Relaxed structures: In3Ga2AlAs6

One point defect at a time was put into In3Ga2AlAs6: Ga vacancy (site 2 of 2); O interstitial. The perfect cell has 36 atoms. Its lattice was held, and the atoms relaxed.

A neutral Ga vacancy (site 2 of 2) in In3Ga2AlAs6 (Cm), 36-atom cell, spin-polarized, relaxed in PBE:
35
Lattice="-7.8162 -6.3031 -0.0011 7.8162 -6.3031 0.0011 -2.7464 0 9.6833" pbc="T T T"
In -3.561 -6.303 0.48
In 4.263 -8.429 0.555
In 4.263 -4.178 0.555
In 0.546 -6.303 1.046
In 0.491 -10.639 1.139
In 0.491 -1.968 1.139
As 0.277 -8.415 2.63
As 0.277 -4.191 2.63
As -7.975 -6.303 2.829
As -3.204 -6.303 3.144
As -3.035 -10.565 3.19
As -3.035 -2.041 3.19
Ga -1.936 -8.409 3.818
Ga -1.936 -4.197 3.818
In 2.348 -8.421 4.318
In -5.688 -6.303 4.251
In 2.348 -4.186 4.318
As -5.803 -8.392 5.927
As 2.036 -6.303 5.914
As -5.803 -4.214 5.927
As -9.413 -6.303 6.235
As -1.568 -8.394 6.317
As -1.568 -4.212 6.317
Ga -0.312 -10.534 6.955
Ga -0.253 -6.303 6.979
Ga -0.312 -2.072 6.955
Al -3.832 -8.399 7.464
Al 4.005 -6.303 7.467
Al -3.832 -4.208 7.464
As -4.026 -10.499 8.817
As -4.017 -6.303 8.807
As -4.026 -2.107 8.817
As -7.772 -8.389 9.458
As 0.123 -6.303 9.454
As -7.772 -4.218 9.458

A neutral O interstitial in In3Ga2AlAs6 (Cm), 36-atom cell, relaxed in PBE:
37
Lattice="-7.8162 -6.3031 -0.0011 7.8162 -6.3031 0.0011 -2.7464 0 9.6833" pbc="T T T"
In 4.207 -8.511 0.428
In -3.627 -6.344 0.469
In 4.142 -4.264 0.513
In 0.499 -2.111 0.976
In 0.521 -6.277 1.073
In 0.578 -10.369 1.239
As -7.562 -6.319 2.542
As 0.272 -4.169 2.626
As 0.27 -8.29 2.761
As -3.157 -10.576 3.147
As -3.19 -6.355 3.123
As -3.188 -2.184 3.092
Ga 5.9 -6.404 3.725
Ga -1.97 -8.446 3.838
Ga -1.934 -4.263 3.79
In -5.592 -6.342 4.318
In 2.297 -8.431 4.424
In 2.289 -4.266 4.356
As -5.776 -8.452 5.905
As -5.864 -4.27 5.934
As 1.998 -6.328 5.97
As -1.539 -0.198 6.167
As -1.626 -8.482 6.319
As -1.602 -4.294 6.279
Ga -0.406 -10.65 6.945
Ga -0.323 -6.393 6.947
Ga -0.255 -2.222 6.906
Al 4.052 -6.533 7.32
Al -3.874 -4.243 7.428
Al -3.863 -8.243 7.454
O -3.339 -11.387 8.143
As -4.054 -6.237 8.849
As -4.07 -2.198 8.767
As -4.041 -10.058 9.115
As -7.764 -8.451 9.382
As 0.06 -6.383 9.414
As -7.826 -4.273 9.411
